Relaxed structures: BaIrSbO6

One point defect at a time was put into BaIrSbO6: O vacancy; Sb interstitial; H interstitial. The perfect cell has 27 atoms. Its lattice was held, and the atoms relaxed.

BaIrSbO6 (P312), spin-polarized, relaxed in PBEsol:
{"group": "P312", "cell": {"a": 5.303, "c": 5.71}, "sites": [["Ba", "1a", 0, 0, 0], ["Ir", "1d", "1/3", "2/3", 0.5], ["O", "6l", 0.0082, 0.3846, 0.3067], ["Sb", "1f", "2/3", "1/3", 0.5]]}

A neutral O vacancy in BaIrSbO6 (P312), 27-atom cell, spin-polarized, relaxed in r2SCAN:
26
Lattice="5.3036 0 5.762 -2.6518 4.593 5.762 -2.6518 -4.593 5.762" pbc="T T T"
O 3.339 -0.023 4.006
O -1.561 2.877 4.146
Ba -2.582 -4.527 5.742
Ba 0.081 -0.03 5.775
O -1.245 -2.011 7.41
O 1.586 -2.744 7.455
O -3.289 -0.069 7.489
O 2.238 0.143 7.46
O -0.972 1.662 7.611
O 1.724 2.901 7.635
Ir -2.588 -1.547 8.646
Ir 2.622 -1.415 8.566
Sb -2.751 1.514 8.595
Sb 0.043 -3.122 8.652
Ir -0.019 2.991 8.692
Sb 2.722 1.644 8.786
O 3.52 -2.831 9.631
O 0.993 -1.59 9.623
O 3.391 0.014 9.707
O -1.582 -2.865 9.761
O -2.345 -0.044 9.845
O 1.011 1.732 9.796
O -1.636 2.75 9.77
Ba -0.14 0.025 11.533
O -3.25 -0.131 13.338
O 1.667 2.929 13.28

A neutral O vacancy in BaIrSbO6 (P312), 27-atom cell, spin-polarized, relaxed in PBEsol:
26
Lattice="5.3032 0 5.7099 -2.6516 4.5927 5.7099 -2.6516 -4.5927 5.7099" pbc="T T T"
O 3.364 -0.055 3.966
O -1.557 2.903 4.172
Ba -2.577 -4.517 5.702
Ba 0.061 -0.037 5.711
O -1.301 -2.016 7.34
O 1.599 -2.739 7.381
O -3.32 -0.084 7.442
O 2.173 0.092 7.382
O -0.938 1.647 7.535
O 1.697 2.931 7.525
Ir 2.618 -1.417 8.482
Sb -2.742 1.526 8.52
Sb 0.028 -3.132 8.578
Ir -2.605 -1.545 8.601
Ir 0.011 2.982 8.602
Sb 2.79 1.674 8.659
O 3.501 -2.824 9.555
O 0.998 -1.588 9.552
O 3.406 -0.011 9.595
O -1.604 -2.862 9.709
O 1.049 1.734 9.69
O -1.609 2.768 9.69
O -2.325 -0.056 9.779
Ba -0.102 0.062 11.416
O 1.644 2.933 13.135
O -3.283 -0.135 13.213

A neutral Sb interstitial in BaIrSbO6 (P312), 27-atom cell, spin-polarized, relaxed in r2SCAN:
28
Lattice="5.3036 0 5.762 -2.6518 4.593 5.762 -2.6518 -4.593 5.762" pbc="T T T"
Ba 0.085 -0.076 0.257
O -1.631 2.951 3.912
Ba 0.083 -0.048 5.762
O 2.098 -0.03 7.426
O -0.962 -1.838 7.466
O -3.371 -0.063 7.612
O -0.893 1.624 7.59
Sb 0.07 -3.102 8.643
Sb -2.527 -1.603 8.643
Ir 2.757 -1.57 8.604
Sb 2.703 1.396 8.595
Sb -2.51 1.554 8.691
Ir 0.087 2.991 8.682
O 1.024 -1.721 9.623
O -1.967 -0.072 9.741
O 3.45 -0.039 9.696
O -4.326 1.494 9.655
O 1.121 1.661 9.727
O 1.003 4.521 9.655
O -1.541 -2.841 9.821
O -1.577 2.791 9.86
Ba 0.108 -0.036 11.267
O 1.731 -2.853 13.307
O 1.774 2.792 13.321
O -0.805 -1.593 13.393
O -3.301 -0.026 13.425
O -0.762 1.464 13.393
Ir 0.124 -0.071 14.405

A neutral Sb interstitial in BaIrSbO6 (P312), 27-atom cell, spin-polarized, relaxed in PBEsol:
28
Lattice="5.3032 0 5.7099 -2.6516 4.5927 5.7099 -2.6516 -4.5927 5.7099" pbc="T T T"
Ba 0.103 -0.059 0.256
O -1.647 2.968 3.891
Ba 0.081 -0.047 5.71
O 2.084 -0.065 7.349
O -0.973 -1.84 7.364
O -3.394 -0.057 7.529
O -0.86 1.626 7.52
Ir 2.759 -1.58 8.517
Sb 2.698 1.381 8.517
Sb 0.065 -3.099 8.565
Sb -2.533 -1.599 8.565
Sb -2.499 1.566 8.612
Ir 0.096 2.994 8.613
O 1.044 -1.697 9.53
O 3.465 -0.068 9.61
O -4.349 1.497 9.565
O 1.091 1.647 9.647
O 1.021 4.497 9.579
O -1.971 -0.069 9.685
O -1.544 -2.83 9.766
O -1.553 2.82 9.781
Ba 0.103 -0.06 11.164
O 1.726 -2.851 13.155
O 1.771 2.825 13.193
O -0.819 -1.575 13.275
O -3.312 -0.056 13.31
O -0.732 1.46 13.261
Ir 0.125 -0.072 14.275

A neutral H interstitial in BaIrSbO6 (P312), 27-atom cell, spin-polarized, relaxed in r2SCAN:
28
Lattice="5.3036 0 5.762 -2.6518 4.593 5.762 -2.6518 -4.593 5.762" pbc="T T T"
O -1.554 -2.882 3.99
O -1.526 2.895 3.964
O 3.268 -0.018 4.084
O -1.872 0.003 4.189
Ba 0.389 -0.026 5.843
O -3.148 -0.04 7.418
O -0.94 -1.785 7.518
O -0.884 1.78 7.52
O 1.689 2.839 7.548
O 1.746 -2.825 7.609
O 2.161 0.003 7.69
Ir -2.567 -1.527 8.591
Sb -2.585 1.532 8.566
Sb 0.077 -3.049 8.713
Ir 2.723 -1.58 8.733
Sb 2.73 1.598 8.667
Ir 0.064 3.054 8.684
O -1.964 -0.016 9.665
O -1.603 -2.791 9.759
O 1.065 -1.714 9.824
O 1.11 1.787 9.81
O -1.528 2.76 9.778
H 2.87 -0.029 10.744
Ba -0.135 0.029 11.538
Ba -5.209 -0.01 11.558
O 1.722 -2.871 13.329
O -3.145 -0.024 13.339
O 1.745 2.906 13.335

A neutral H interstitial in BaIrSbO6 (P312), 27-atom cell, spin-polarized, relaxed in PBEsol:
28
Lattice="5.3032 0 5.7099 -2.6516 4.5927 5.7099 -2.6516 -4.5927 5.7099" pbc="T T T"
O -1.59 -2.905 3.935
O -1.528 2.941 3.943
O 3.313 -0.028 4.034
O -1.874 -0.035 4.184
Ba 0.391 -0.021 5.787
O -3.187 -0.059 7.338
O -0.928 -1.736 7.45
O -0.856 1.757 7.431
O 1.767 -2.793 7.515
O 1.692 2.864 7.468
O 2.14 -0.016 7.639
Ir -2.564 -1.529 8.519
Sb -2.574 1.522 8.469
Sb 0.074 -3.049 8.625
Sb 2.727 1.616 8.606
Ir 0.06 3.058 8.591
Ir 2.729 -1.572 8.659
O -1.927 -0.022 9.578
O -1.618 -2.804 9.683
O 1.069 1.771 9.723
O -1.54 2.802 9.674
O 1.107 -1.71 9.754
H 2.854 -0.075 10.695
Ba -0.134 0.033 11.437
Ba -5.217 -0.007 11.457
O 1.747 -2.898 13.224
O -3.164 -0.031 13.19
O 1.728 2.924 13.209
